Computed properties of Mg2GeS4 (Fd-3m)

Mg2GeS4 was built from Mg2GeO4 (Fd-3m) by replacing O by S.

Method
We optimised the atoms and lattice with plane-wave r2SCAN in VASP, keeping the symmetry. For comparison we relaxed it with the hybrid HSE06 (VASP), PBEsol (VASP) and the machine-learned potential SevenNet-0.

Computing times, on virtual CPUs of a shared Intel Xeon server
Method | k-points | One run
r2SCAN (VASP) | 5×5×5 | not given
r2SCAN (GPAW) | 5×5×5 | 7.6 min on 6 CPUs
PBEsol (VASP) | 5×5×5 | not given
TASK (GPAW) | 5×5×5 | 14 min on 4 CPUs
TASK (GPAW, second run) | 5×5×5 | 17 min on 4 CPUs
HSEsol (VASP) | 2×2×2 | not given
HSE06 (VASP) | 2×2×2 | not given
SevenNet-0 | n/a | under 1 s on 1 CPU
One run is the wall time to compute the 14-atom cell from scratch, at fixed geometry with those k-points, plus any analysis of its bands, orbitals and charges, which differs between methods. Semilocal runs correct the energies, forces and stresses of HSEsol (VASP) and HSE06 (VASP) for a coarse k-mesh, and a single run's time leaves them out.

The formation energy's elemental references include the S8 molecule. The HSE06 k-mesh is coarse, which can put its gap about 0.1 eV off.

Structure
The crystal is cubic (Fd-3m). Its primitive cell in extended XYZ format, in Å:
14
Lattice="0 5.1461 5.1461 5.1461 0 5.1461 5.1461 5.1461 0" pbc="T T T"
S 8.991 8.991 8.991
S 3.874 3.874 3.874
S 3.874 6.418 6.418
S 8.991 6.447 6.447
S 6.447 6.447 8.991
S 6.418 6.418 3.874
S 6.418 3.874 6.418
S 6.447 8.991 6.447
Mg 6.433 6.433 6.433
Mg 6.433 3.86 3.86
Mg 3.86 3.86 6.433
Mg 3.86 6.433 3.86
Ge 0 0 0
Ge 2.573 2.573 2.573

Mg has 6 S at 2.56 Å; Ge has 4 S at 2.25 Å.

Properties
Property | r2SCAN | HSE06 | PBEsol | SevenNet-0
Band gap (eV) | 0.68 | 1.32 | 0.21 | n/a
Formation energy (eV/atom) | −1.070 | −0.982 | −0.927 | −0.896
Volume per atom (Å³) | 19.47 | 19.41 | 19.32 | 20.01
Bulk modulus (GPa) | 78 | n/a | 76 | 69
Harmonic-mean electron mass (m_e) | 0.161 | 0.185 | n/a | n/a
Harmonic-mean hole mass (m_e) | n/a | 0.44 | n/a | n/a

In r2SCAN the gap is direct; the valence edge is mainly S p; the conduction edge is mainly Ge s, S p and S s.

Stability
At 0 K, PBEsol finds no imaginary vibration at the zone centre.